Magnetic moments of Ta6Ni16Si7 (Fm-3m)

The starting structure is Materials Project mp-4502.

VASP relaxed the atoms and the lattice in PBE, with PBE PAW potentials (Si, Ni_pv, Ta_pv), a 520 eV cutoff, Gaussian smearing of 0.1 eV and 4×4×4 k-points along the computed cell's own vectors. The spins are collinear and spin–orbit coupling is left out, so no moment has an orbital part. An atom's moment is the part within a sphere round it, so the atoms' moments needn't add up to the cell's.

Computing times, on virtual CPUs of a shared Intel Xeon server
Method | k-points | Work | Runs | Total CPU time
PBE (VASP) | 4×4×4 | 1 cell of 29 atoms, relaxed | 2 | 77 min
A total includes any relaxation, mostly from another method's geometry, and further runs for band edges, spin states, other properties or references, whose cells and meshes can differ.

The PBE formation energy is against the pure elements, each relaxed by the same method, and has no fitted corrections. In a test on known compounds, such values lay typically 0.05 eV per atom from measured enthalpies, and over 0.18 in one case of ten. It doesn't show whether the crystal is stable against other compounds.

The crystal is cubic (Fm-3m). Its 29-atom cell in POSCAR format:
Ta6Ni16Si7
1.0
0 5.6132 5.6132
5.6132 0 5.6132
5.6132 5.6132 0
Si Ni Ta
7 16 6
Direct
0 0 0
0 0 0.5
0.5 0.5 0
0 0.5 0
0.5 0 0
0 0.5 0.5
0.5 0 0.5
0.0012 0.3329 0.3329
0.3329 0.0012 0.3329
0.3329 0.3329 0.0012
0.6671 0.9988 0.6671
0.6671 0.6671 0.9988
0.9988 0.6671 0.6671
0.3329 0.3329 0.3329
0.8833 0.8833 0.8833
0.6499 0.1167 0.1167
0.1167 0.6499 0.1167
0.1167 0.1167 0.6499
0.8833 0.3501 0.8833
0.8833 0.8833 0.3501
0.3501 0.8833 0.8833
0.1167 0.1167 0.1167
0.6671 0.6671 0.6671
0.2973 0.7027 0.2973
0.7027 0.7027 0.2973
0.2973 0.2973 0.7027
0.2973 0.7027 0.7027
0.7027 0.2973 0.2973
0.7027 0.2973 0.7027

Spin moments in μB, in the same order of atoms:
PBE: 0.00 0.00 0.00 0.00 0.00 0.00 0.00 0.00 0.00 0.00 0.00 0.00 0.00 0.00 0.00 0.00 0.00 0.00 0.00 0.00 0.00 0.00 0.00 0.00 0.00 0.00 0.00 0.00 0.00

Net spin moment of the 29-atom cell: PBE gives 0.00 μB
Formation energy: PBE gives −0.604 eV/atom
Volume: PBE gives 12.20 Å³ per atom

In PBE the state given has no atom with a moment of 0.1 μB or more, and no gap or one of under 0.1 eV. Its spins started with sizes of 1.5 μB on Ni. The crystal was relaxed from a start with parallel spins. No antiparallel start was tried, and one might keep its moments. The relaxation kept the symmetry of the atoms and their starting spins. Any distortions of under 0.02 Å were then averaged out.

The measured lattice constant a is 11.2168 Å (Holman et al., 2007), while PBE gives 11.226 Å.